Relaxed structures: SrLaO

One point defect at a time was put into SrLaO: Sr vacancy (12-fold site); La vacancy (site 1 of 2); La vacancy (site 2 of 2). The perfect cell has 36 atoms. Its lattice was held, and the atoms relaxed.

SrLaO (P-1), relaxed in r2SCAN:
{"group": "P-1", "cell": {"a": 4.16, "b": 8.235, "c": 13.472, "alpha": 87.63, "beta": 81.12, "gamma": 90.0}, "sites": [["La", "2i", 0.2059, 0.1192, 0.5881], ["La", "2i", 0.2063, 0.6191, 0.5875], ["O", "2i", 0.2501, 0.8756, 0.4999], ["O", "2i", 0.2504, 0.3742, 0.4992], ["Sr", "2i", 0.065, 0.3545, 0.8699], ["Sr", "2i", 0.4303, 0.1422, 0.1396]]}

SrLaO (P-1), relaxed in PBEsol:
{"group": "P-1", "cell": {"a": 4.114, "b": 8.125, "c": 13.172, "alpha": 92.9, "beta": 98.98, "gamma": 90.0}, "sites": [["La", "2i", 0.2051, 0.1182, 0.4103], ["La", "2i", 0.2054, 0.6176, 0.4108], ["O", "2i", 0.2501, 0.8756, 0.5002], ["O", "2i", 0.2506, 0.374, 0.5012], ["Sr", "2i", 0.0644, 0.3527, 0.1288], ["Sr", "2i", 0.4303, 0.1433, 0.8605]]}

A neutral Sr vacancy (12-fold site) in SrLaO (P-1), 36-atom cell, relaxed in r2SCAN:
35
Lattice="-0.3679 4.1602 8.2267 0.3679 8.3205 -8.2267 -13.3106 -2.0801 -0.0372" pbc="T T T"
La -7.53 6.246 -7.287
O -6.492 6.246 -5.164
La -5.263 8.305 -5.1
La -7.663 2.072 -3.14
O -6.562 4.18 -3.099
La -7.731 6.247 -3.138
O -6.545 8.309 -3.096
Sr -1.439 8.315 -3.039
Sr -1.652 4.159 -2.888
Sr -11.362 0.03 -1.415
O -6.618 6.248 -1.059
Sr -11.386 8.347 -1.129
O -6.586 2.083 -1.035
La -5.443 4.172 -1.004
La -5.435 8.318 -1
O -6.602 10.398 -1.026
Sr -11.406 4.14 -0.94
O -6.709 -0.012 1.016
La -7.847 2.085 0.96
O -6.69 4.168 1.007
La -7.865 6.24 0.958
O -6.722 8.333 1.004
Sr -1.916 2.073 1.069
Sr -1.962 10.357 1.053
Sr -1.894 6.236 1.209
Sr -11.694 1.764 2.903
Sr -11.715 6.517 2.955
O -6.762 2.076 3.064
La -5.613 4.168 3.117
O -6.783 6.246 3.064
La -5.655 8.336 3.117
La -8.028 2.091 5.08
O -6.872 4.16 5.134
Sr -1.995 4.158 5.296
La -5.794 4.158 7.244

A neutral Sr vacancy (12-fold site) in SrLaO (P-1), 36-atom cell, relaxed in PBEsol:
35
Lattice="-0.3988 4.1136 8.1151 0.3988 8.2273 -8.1151 -13.0109 -2.0568 0.0268" pbc="T T T"
La -7.351 6.177 -7.16
O -6.32 6.175 -5.063
La -5.103 8.209 -4.99
La -7.499 2.043 -3.07
La -7.577 6.174 -3.074
O -6.414 4.133 -3.027
O -6.4 8.212 -3.022
Sr -1.348 8.231 -3.001
Sr -1.585 4.123 -2.827
Sr -11.096 0.032 -1.347
O -6.429 2.057 -0.99
La -5.299 4.127 -0.96
O -6.474 6.177 -1.016
La -5.295 8.22 -0.954
Sr -11.128 8.26 -1.049
O -6.449 10.28 -0.982
Sr -11.152 4.094 -0.863
O -6.565 -0.014 1.035
La -7.696 2.062 0.975
O -6.541 4.119 1.023
La -7.718 6.164 0.974
O -6.584 8.239 1.021
Sr -1.911 10.244 1.044
Sr -1.862 2.052 1.055
Sr -1.857 6.168 1.212
Sr -11.453 1.758 2.918
Sr -11.477 6.428 2.964
O -6.617 2.051 3.054
La -5.48 4.12 3.112
O -6.642 6.175 3.053
La -5.528 8.242 3.111
La -7.896 2.071 5.036
O -6.741 4.113 5.099
Sr -1.957 4.12 5.24
La -5.676 4.109 7.182

A neutral La vacancy (site 1 of 2) in SrLaO (P-1), 36-atom cell, relaxed in r2SCAN:
35
Lattice="-0.3679 4.1602 8.2267 0.3679 8.3205 -8.2267 -13.3106 -2.0801 -0.0372" pbc="T T T"
Sr -11.212 6.219 -5.486
La -5.288 8.312 -5.093
O -6.168 6.243 -4.913
La -7.662 6.241 -3.211
La -7.762 2.093 -3.138
O -6.592 4.12 -3.089
O -6.627 8.333 -3.079
Sr -1.494 8.277 -3.027
Sr -1.626 4.107 -2.916
Sr -11.443 8.266 -1.333
Sr -11.498 0.022 -1.246
Sr -11.451 4.147 -1.203
O -6.337 10.421 -1.224
O -6.65 6.203 -1.093
O -6.714 2.119 -1.043
La -5.519 4.144 -1.008
La -5.449 8.358 -0.983
La -7.852 6.295 0.943
La -7.87 2.051 1.01
O -6.729 4.168 1.028
O -6.447 8.06 1.011
O -6.467 0.284 1.064
Sr -1.92 6.218 1.129
Sr -1.788 10.393 1.096
Sr -1.88 2.068 1.17
Sr -11.809 2.088 2.913
Sr -11.824 6.209 2.899
O -6.893 6.22 3.091
La -5.652 8.346 3.092
O -6.869 2.137 3.153
La -5.72 4.187 3.167
La -8.056 2.097 5.191
O -6.974 4.22 5.155
Sr -1.983 4.146 5.291
La -5.839 4.159 7.291

A neutral La vacancy (site 1 of 2) in SrLaO (P-1), 36-atom cell, relaxed in PBEsol:
35
Lattice="-0.3988 4.1136 8.1151 0.3988 8.2273 -8.1151 -13.0109 -2.0568 0.0268" pbc="T T T"
Sr -10.964 6.15 -5.371
La -5.12 8.226 -4.98
O -6 6.174 -4.82
La -7.5 6.169 -3.151
La -7.601 2.068 -3.072
O -6.437 4.075 -3.019
O -6.471 8.24 -3.007
Sr -1.433 8.185 -2.969
Sr -1.562 4.062 -2.85
Sr -11.177 8.176 -1.27
Sr -11.228 0.018 -1.188
O -6.187 10.304 -1.169
Sr -11.19 4.098 -1.135
O -6.493 6.136 -1.051
O -6.56 2.095 -0.998
La -5.368 4.097 -0.961
La -5.298 8.257 -0.942
La -7.72 2.029 1.026
O -6.583 4.122 1.044
La -7.702 6.224 0.956
O -6.307 7.975 1.029
O -6.329 0.276 1.082
Sr -1.885 6.148 1.14
Sr -1.757 10.278 1.096
Sr -1.843 2.043 1.167
Sr -11.567 2.066 2.918
Sr -11.587 6.134 2.908
O -6.724 2.111 3.144
O -6.747 6.152 3.08
La -5.513 8.245 3.094
La -5.582 4.141 3.163
La -7.925 2.077 5.15
O -6.848 4.172 5.118
Sr -1.947 4.101 5.243
La -5.718 4.121 7.221

A neutral La vacancy (site 2 of 2) in SrLaO (P-1), 36-atom cell, relaxed in r2SCAN:
35
Lattice="-0.3679 4.1602 8.2267 0.3679 8.3205 -8.2267 -13.3106 -2.0801 -0.0372" pbc="T T T"
La -7.494 6.256 -7.215
O -6.143 6.256 -5.4
Sr -11.234 6.244 -5.197
La -5.283 8.31 -5.093
La -7.671 2.121 -3.205
O -6.284 3.894 -3.14
O -6.275 8.59 -3.087
Sr -1.549 4.13 -2.907
Sr -1.501 8.318 -2.907
Sr -11.449 -0.012 -1.149
O -6.705 2.053 -1.059
Sr -11.505 4.114 -1.108
La -5.464 4.174 -1.061
Sr -11.497 8.375 -1.061
La -5.454 8.301 -1.017
O -6.658 10.454 -1.006
O -6.338 6.234 -0.832
La -7.864 6.236 0.839
La -7.949 2.083 0.933
O -6.772 0.058 0.987
O -6.78 4.111 0.971
O -6.817 8.325 0.973
Sr -1.88 2.059 1.175
Sr -1.924 6.23 1.174
Sr -1.884 10.41 1.21
Sr -11.825 2.091 2.921
Sr -11.79 6.208 2.875
O -6.88 2.113 3.022
O -6.854 6.197 2.962
La -5.711 4.149 3.053
La -5.661 8.345 3.089
La -8.033 2.042 5.083
O -6.904 4.165 5.103
Sr -1.977 4.148 5.333
La -5.883 4.187 7.24

A neutral La vacancy (site 2 of 2) in SrLaO (P-1), 36-atom cell, relaxed in PBEsol:
35
Lattice="-0.3988 4.1136 8.1151 0.3988 8.2273 -8.1151 -13.0109 -2.0568 0.0268" pbc="T T T"
La -7.317 6.187 -7.084
O -5.974 6.185 -5.29
Sr -10.96 6.173 -5.069
La -5.119 8.226 -4.992
La -7.507 2.098 -3.14
O -6.135 3.859 -3.067
O -6.134 8.484 -3.014
Sr -1.486 4.083 -2.853
Sr -1.45 8.232 -2.853
Sr -11.187 -0.013 -1.091
O -6.55 2.032 -1.015
Sr -11.25 4.068 -1.036
La -5.307 4.117 -1.008
La -5.303 8.217 -0.966
Sr -11.241 8.282 -0.995
O -6.506 10.335 -0.961
O -6.177 6.163 -0.791
La -7.709 6.161 0.848
La -7.802 2.062 0.946
O -6.632 0.057 1.005
O -6.629 4.063 0.987
O -6.671 8.231 0.989
Sr -1.835 2.034 1.178
Sr -1.889 6.159 1.177
Sr -1.841 10.297 1.214
Sr -11.586 2.071 2.928
Sr -11.545 6.133 2.874
O -6.705 6.13 2.949
O -6.738 2.087 3.01
La -5.572 4.1 3.051
La -5.523 8.244 3.078
La -7.905 2.02 5.039
O -6.783 4.119 5.065
Sr -1.95 4.104 5.283
La -5.766 4.14 7.176
